Relaxed structures from a DFT study of Sr on Si's site in SiC (F-43m)

They can include metastable forms, forms that only their symmetry keeps from distorting, and reference structures, such as a clean host or a free molecule. Many lattices were held, and may come from another functional.

A supercell with the defect (32 C, 31 Si and 1 Sr atoms, charge +2, net moment 2 μB), relaxed in r2SCAN:
64
Lattice="0 8.7081 0 -8.7081 0 0 0 0 8.7081" pbc="T T T"
Si -4.354 0 0.001
Si -2.245 2.245 0.01
Si -4.357 4.357 0.001
Si 0 4.355 0.001
Si -6.47 6.47 0.016
C -3.263 1.089 1.088
C -5.415 3.294 1.101
C -1.089 3.264 1.088
C -7.619 5.442 1.09
C -3.294 5.416 1.101
C -5.441 7.619 1.09
C -7.366 1.335 1.343
C -1.335 7.366 1.343
Si -2.238 0.011 2.24
Si -4.349 2.189 2.187
Si -0.011 2.239 2.24
Si -2.188 4.349 2.187
Si -6.52 4.36 2.189
Si -8.693 6.47 2.239
Si -4.359 6.521 2.189
Si -6.47 8.694 2.239
C -5.416 1.102 3.292
C -1.089 1.089 3.265
C -7.608 3.294 3.294
C -3.269 3.269 3.266
C -5.441 5.441 3.268
C -1.102 5.417 3.292
C -7.619 7.619 3.267
C -3.294 7.608 3.294
Si -2.189 2.19 4.346
Si -6.52 6.521 4.349
Si -4.357 0 4.352
Si 0 0 4.355
Si -6.521 2.189 4.36
Si -4.355 4.355 4.354
Si 0.001 4.357 4.352
Si -2.188 6.522 4.36
C -7.621 1.089 5.445
C -3.299 1.105 5.41
C -5.443 3.269 5.44
C -1.104 3.299 5.41
C -7.608 5.416 5.415
C -3.269 5.443 5.44
C -5.415 7.608 5.415
C -1.089 7.622 5.445
Si -6.468 0.011 6.47
Si -8.699 2.245 6.464
Si -4.363 2.19 6.519
Si -6.521 4.349 6.521
Si -2.189 4.364 6.519
Si -4.349 6.522 6.521
Si -0.011 6.469 6.47
Si -2.245 8.7 6.464
C -1.358 1.358 7.351
C -7.366 7.366 7.374
C -5.443 1.089 7.62
C -7.621 3.264 7.62
C -3.299 3.299 7.605
C -5.416 5.417 7.607
C -1.089 5.444 7.62
C -3.264 7.622 7.62
Sr -0.019 0.019 8.69
Si -6.468 2.239 8.698
Si -2.238 6.469 8.698

A supercell with the defect (108 C, 107 Si and 1 Sr atoms, charge +2, net moment 2 μB), relaxed in r2SCAN:
216
Lattice="0 13.0622 0 -13.0622 0 0 0 0 13.0622" pbc="T T T"
Si -8.696 -0.001 0
Si -4.365 0 -0.001
Si -6.531 2.181 -0.001
Si -2.253 2.253 0.007
Si -4.38 4.38 0.004
Si 0 4.365 -0.001
Si -10.881 6.531 0
Si -6.531 6.531 0
Si -2.18 6.531 0
Si -13.061 8.696 0
Si -8.682 8.682 0.004
Si -10.811 10.812 0.01
Si -6.531 10.881 0
C -7.619 1.09 1.09
C -3.265 1.088 1.088
C -9.754 3.308 1.103
C -5.446 3.269 1.09
C -1.088 3.263 1.087
C -11.972 5.442 1.09
C -3.269 5.445 1.09
C -7.61 5.451 1.092
C -9.792 7.615 1.09
C -5.451 7.61 1.092
C -1.09 7.618 1.09
C -11.972 9.794 1.089
C -7.615 9.792 1.09
C -3.307 9.754 1.103
C -9.794 11.972 1.09
C -5.443 11.972 1.09
C -11.711 1.343 1.35
C -1.344 11.713 1.348
Si -6.531 -0.001 2.181
Si -2.248 0.008 2.249
Si -8.686 2.187 2.188
Si -4.365 2.187 2.187
Si -0.007 2.247 2.249
Si -10.873 4.376 2.188
Si -6.529 4.36 2.183
Si -2.186 4.365 2.187
Si -8.701 6.532 2.183
Si -4.359 6.529 2.183
Si 0.001 6.531 2.181
Si -10.874 8.696 2.187
Si -6.532 8.701 2.183
Si -2.187 8.686 2.188
Si -13.051 10.812 2.249
Si -8.695 10.874 2.187
Si -4.376 10.874 2.188
Si -10.811 13.051 2.25
C -9.753 1.102 3.308
C -5.445 1.09 3.269
C -1.088 1.087 3.266
C -11.958 3.307 3.307
C -7.612 3.272 3.273
C -3.268 3.267 3.268
C -9.789 5.45 3.273
C -5.443 5.443 3.269
C -1.09 5.445 3.269
C -11.972 7.615 3.269
C -7.618 7.618 3.269
C -3.273 7.611 3.273
C -9.793 9.793 3.269
C -5.45 9.788 3.273
C -1.102 9.753 3.308
C -11.972 11.972 3.267
C -7.615 11.971 3.269
C -3.307 11.958 3.307
Si -13.061 -0.001 4.365
Si -4.378 0.004 4.378
Si -10.873 2.187 4.375
Si -6.529 2.183 4.36
Si -2.186 2.187 4.365
Si -8.702 4.359 4.359
Si -4.358 4.359 4.358
Si -0.003 4.379 4.378
Si -10.878 6.532 4.36
Si -6.53 6.531 4.357
Si -2.183 6.529 4.36
Si -13.057 8.683 4.379
Si -8.702 8.703 4.359
Si -4.359 8.702 4.359
Si -10.874 10.874 4.366
Si -6.532 10.878 4.36
Si -2.187 10.873 4.375
Si -8.682 13.057 4.379
C -11.972 1.09 5.443
C -3.269 1.09 5.445
C -9.789 3.273 5.45
C -5.443 3.269 5.443
C -1.09 3.269 5.445
C -7.617 5.444 5.444
C -3.269 5.443 5.443
C -9.793 7.618 5.443
C -5.444 7.617 5.444
C -11.972 9.792 5.446
C -7.618 9.793 5.443
C -3.273 9.789 5.45
C -9.792 11.971 5.446
C -1.09 11.971 5.443
C -7.61 1.092 5.452
C -11.97 5.451 5.452
C -1.092 7.61 5.452
C -5.451 11.969 5.452
Si -10.881 0 6.531
Si -6.531 -0.001 6.53
Si -2.18 0 6.531
Si -8.702 2.183 6.532
Si -4.36 2.183 6.528
Si 0.001 2.181 6.53
Si -10.878 4.36 6.532
Si -6.531 4.357 6.53
Si -2.183 4.36 6.528
Si -8.704 6.531 6.531
Si -4.357 6.531 6.53
Si 0.001 6.531 6.53
Si -10.878 8.701 6.529
Si -6.53 8.704 6.531
Si -2.183 8.702 6.532
Si -8.701 10.878 6.529
Si -4.359 10.878 6.532
Si 0.001 10.881 6.531
C -9.793 1.09 7.616
C -5.452 1.092 7.609
C -1.09 1.09 7.619
C -11.972 3.269 7.616
C -7.619 3.269 7.618
C -3.273 3.273 7.61
C -9.793 5.443 7.618
C -5.445 5.444 7.617
C -1.092 5.452 7.609
C -11.97 7.61 7.61
C -7.617 7.617 7.617
C -3.269 7.619 7.618
C -9.789 9.789 7.612
C -5.443 9.793 7.619
C -1.09 9.793 7.616
C -11.972 11.972 7.619
C -7.61 11.969 7.61
C -3.269 11.971 7.616
Si -8.683 0.004 8.683
Si 0 0 8.697
Si -10.875 2.187 8.697
Si -6.533 2.183 8.701
Si -2.189 2.189 8.684
Si -13.057 4.38 8.681
Si -8.703 4.359 8.702
Si -4.36 4.36 8.701
Si -10.878 6.53 8.701
Si -6.531 6.531 8.704
Si -2.183 6.533 8.701
Si -8.702 8.702 8.702
Si -4.358 8.703 8.703
Si -0.003 8.683 8.683
Si -10.873 10.874 8.686
Si -6.529 10.878 8.702
Si -2.186 10.875 8.697
Si -4.38 13.057 8.681
C -11.974 1.088 9.798
C -7.616 1.09 9.792
C -3.311 1.104 9.751
C -9.794 3.268 9.794
C -5.451 3.273 9.788
C -1.104 3.31 9.751
C -11.972 5.445 9.793
C -7.619 5.443 9.793
C -3.273 5.451 9.788
C -9.789 7.612 9.789
C -5.443 7.619 9.793
C -1.09 7.616 9.793
C -11.958 9.754 9.754
C -7.612 9.789 9.789
C -3.268 9.793 9.794
C -9.754 11.958 9.754
C -5.446 11.971 9.793
C -1.088 11.974 9.798
Si -10.812 0.008 10.814
Si -13.055 2.253 10.809
Si -0.007 10.812 10.814
Si -2.253 13.055 10.809
Si -6.531 0 10.881
Si -8.696 2.187 10.874
Si -4.377 2.189 10.872
Si -10.875 4.365 10.874
Si -6.533 4.361 10.878
Si -2.189 4.377 10.872
Si -8.702 6.53 10.878
Si -4.36 6.533 10.878
Si 0.001 6.531 10.881
Si -10.873 8.686 10.874
Si -6.529 8.702 10.878
Si -2.186 8.697 10.875
Si -8.686 10.873 10.874
Si -4.365 10.875 10.875
C -1.362 1.359 11.702
C -11.711 11.712 11.718
C -9.795 1.088 11.974
C -5.443 1.09 11.971
C -11.974 3.264 11.973
C -7.616 3.269 11.972
C -3.311 3.311 11.957
C -9.793 5.445 11.972
C -1.09 5.443 11.972
C -5.452 5.452 11.969
C -11.972 7.619 11.972
C -7.61 7.61 11.969
C -3.269 7.616 11.972
C -9.753 9.753 11.959
C -5.445 9.792 11.972
C -1.088 9.796 11.974
C -7.619 11.971 11.972
C -3.265 11.974 11.973
Sr -0.012 0.015 13.046
Si -10.812 2.248 13.054
Si -8.683 4.379 13.057
Si -4.378 8.683 13.058
Si -2.248 10.813 13.053

A supercell with the defect (32 C, 31 Si and 1 Sr atoms, charge +2, net moment 2 μB), relaxed in HSE06 with r2SCAN's correction to the forces for the k-mesh:
64
Lattice="0 8.6873 0 -8.6873 0 0 0 0 8.6873" pbc="T T T"
Si -2.238 2.24 0.01
Si -6.449 6.451 0.015
C -3.255 1.083 1.085
C -5.401 3.283 1.098
C -1.085 3.253 1.085
C -7.599 5.425 1.087
C -3.285 5.399 1.098
C -5.427 7.598 1.087
C -7.347 1.33 1.339
C -1.331 7.345 1.339
Si -2.232 0.011 2.234
Si -4.336 2.182 2.18
Si -0.01 2.234 2.235
Si -6.502 4.347 2.181
Si -2.18 4.338 2.18
Si -8.669 6.451 2.233
Si -4.345 6.503 2.181
Si -6.449 8.67 2.234
C -5.402 1.096 3.284
C -1.085 1.083 3.257
C -7.589 3.283 3.285
C -3.26 3.258 3.258
C -5.427 5.425 3.26
C -1.098 5.4 3.284
C -7.599 7.597 3.259
C -3.285 7.587 3.285
Si -6.503 2.182 4.347
Si -2.181 2.183 4.334
Si -8.684 4.345 4.34
Si -4.341 4.343 4.341
Si -6.502 6.503 4.337
Si -2.18 6.505 4.346
Si -8.684 8.686 4.342
Si -4.343 8.686 4.339
C -7.601 1.083 5.431
C -3.289 1.098 5.398
C -5.428 3.258 5.427
C -1.1 3.287 5.398
C -7.589 5.399 5.402
C -3.26 5.426 5.427
C -5.401 7.587 5.402
C -1.085 7.6 5.431
Si -8.673 2.24 6.445
Si -2.238 8.675 6.445
Si -6.448 0.012 6.45
Si -4.348 2.183 6.502
Si -6.503 4.338 6.503
Si -2.181 4.35 6.502
Si -0.01 6.45 6.45
Si -4.336 6.505 6.503
C -1.351 1.35 7.335
C -7.347 7.345 7.354
C -5.429 1.083 7.601
C -7.601 3.253 7.601
C -3.289 3.287 7.587
C -5.402 5.4 7.588
C -1.085 5.427 7.601
C -3.255 7.6 7.601
Sr -0.012 0.015 8.669
Si -6.448 2.234 8.673
Si -8.684 4.343 8.686
Si -4.343 4.345 8.686
Si -2.232 6.45 8.673
Si -4.341 8.686 8.686

A supercell with the defect (32 C, 31 Si and 1 Sr atoms, charge +2, net moment 2 μB), relaxed in PBEsol with r2SCAN's correction to the forces for the k-mesh:
64
Lattice="0 8.7165 0 -8.7165 0 0 0 0 8.7165" pbc="T T T"
Si -2.251 2.248 0.012
Si -8.712 4.354 0.002
Si -4.359 4.364 0.005
Si -6.48 6.482 0.02
Si -4.356 8.711 0.002
C -3.267 1.085 1.089
C -5.417 3.293 1.105
C -1.087 3.258 1.089
C -7.62 5.435 1.094
C -3.289 5.418 1.104
C -5.438 7.616 1.097
C -7.375 1.307 1.342
C -1.315 7.383 1.331
Si -2.225 0.01 2.234
Si -8.715 2.222 2.235
Si -4.351 2.186 2.188
Si -6.521 4.358 2.19
Si -2.182 4.351 2.186
Si -8.687 6.486 2.228
Si -4.354 6.524 2.19
Si -6.48 8.693 2.232
C -5.42 1.099 3.297
C -1.086 1.085 3.273
C -7.611 3.291 3.297
C -3.27 3.269 3.267
C -5.442 5.441 3.273
C -1.1 5.423 3.29
C -7.62 7.619 3.279
C -3.289 7.609 3.295
Si -2.188 2.189 4.342
Si -8.706 4.365 4.348
Si -4.359 8.709 4.35
Si -6.526 2.183 4.364
Si -4.355 4.356 4.358
Si -6.521 6.523 4.355
Si -2.182 6.528 4.362
Si -8.712 8.711 4.359
C -3.307 1.11 5.408
C -5.45 3.268 5.445
C -1.113 3.306 5.407
C -7.611 5.416 5.423
C -3.27 5.447 5.444
C -5.417 7.609 5.421
C -7.629 1.083 5.456
C -1.087 7.624 5.456
Si -8.706 2.25 6.464
Si -4.37 2.188 6.525
Si -6.526 4.35 6.53
Si -2.188 4.371 6.524
Si -8.715 6.479 6.491
Si -4.351 6.526 6.528
Si -6.475 8.715 6.489
Si -2.251 8.701 6.465
C -1.404 1.387 7.326
C -7.375 7.371 7.406
C -5.444 1.084 7.63
C -7.629 3.258 7.631
C -3.307 3.305 7.603
C -5.42 5.416 7.614
C -1.086 5.44 7.629
C -3.267 7.624 7.628
Sr -0.041 0.071 8.642
Si -6.475 2.225 8.715
Si -2.225 6.479 8.704
